Relaxed structures: Si2Se

In Si2Se at 2 GPa, every Si atom was replaced by Ge or Sn. Each began in the structure of Si2Se, and the atoms and the lattice relaxed at 2 GPa within its symmetry.

Si2Se (Cmcm), at 2 GPa, relaxed in optB86b-vdW (VASP):
{"group": "Cmcm", "cell": {"a": 3.884, "b": 18.675, "c": 3.613}, "sites": [["Se", "4c", 0, 0.3122, 0.75], ["Si", "4c", 0, 0.0384, 0.75], ["Si", "4c", 0, 0.3912, 0.25]]}

Si2Se (Cmcm), at 2 GPa, relaxed in LDA (CP2K):
{"group": "Cmcm", "cell": {"a": 3.843, "b": 18.275, "c": 3.572}, "sites": [["Se", "4c", 0, 0.3104, 0.75], ["Si", "4c", 0, 0.0388, 0.75], ["Si", "4c", 0, 0.3904, 0.25]]}

Ge2Se (Cmcm), at 2 GPa, relaxed in r2SCAN+rVV10 (our DFT code):
{"group": "Cmcm", "cell": {"a": 4.018, "b": 18.739, "c": 3.738}, "sites": [["Ge", "4c", 0, 0.0394, 0.75], ["Ge", "4c", 0, 0.3873, 0.25], ["Se", "4c", 0, 0.3074, 0.75]]}

Ge2Se (Cmcm), at 2 GPa, relaxed in rVV10 (our DFT code):
{"group": "Cmcm", "cell": {"a": 4.114, "b": 18.717, "c": 3.848}, "sites": [["Ge", "4c", 0, 0.0401, 0.25], ["Ge", "4c", 0, 0.3843, 0.75], ["Se", "4c", 0, 0.3027, 0.25]]}

Ge2Se (Cmcm), at 2 GPa, relaxed in LDA (CP2K):
{"group": "Cmcm", "cell": {"a": 3.975, "b": 18.073, "c": 3.729}, "sites": [["Ge", "4c", 0, 0.0401, 0.25], ["Ge", "4c", 0, 0.3846, 0.75], ["Se", "4c", 0, 0.3019, 0.25]]}

Sn2Se (Cmcm), at 2 GPa, relaxed in r2SCAN+rVV10 (our DFT code):
{"group": "Cmcm", "cell": {"a": 4.66, "b": 18.506, "c": 4.228}, "sites": [["Se", "4c", 0, 0.2883, 0.75], ["Sn", "4c", 0, 0.0471, 0.75], ["Sn", "4c", 0, 0.3693, 0.25]]}

Sn2Se (Cmcm), at 2 GPa, relaxed in rVV10 (our DFT code):
{"group": "Cmcm", "cell": {"a": 4.763, "b": 18.592, "c": 4.336}, "sites": [["Se", "4c", 0, 0.285, 0.75], ["Sn", "4c", 0, 0.0475, 0.75], ["Sn", "4c", 0, 0.3673, 0.25]]}

Sn2Se (Cmcm), at 2 GPa, relaxed in optB86b-vdW (VASP):
{"group": "Cmcm", "cell": {"a": 4.709, "b": 18.134, "c": 4.313}, "sites": [["Se", "4c", 0, 0.2836, 0.75], ["Sn", "4c", 0, 0.0478, 0.75], ["Sn", "4c", 0, 0.3663, 0.25]]}

Sn2Se (Cmcm), at 2 GPa, relaxed in LDA (CP2K):
{"group": "Cmcm", "cell": {"a": 4.562, "b": 18.007, "c": 4.206}, "sites": [["Se", "4c", 0, 0.2852, 0.75], ["Sn", "4c", 0, 0.0467, 0.75], ["Sn", "4c", 0, 0.3683, 0.25]]}
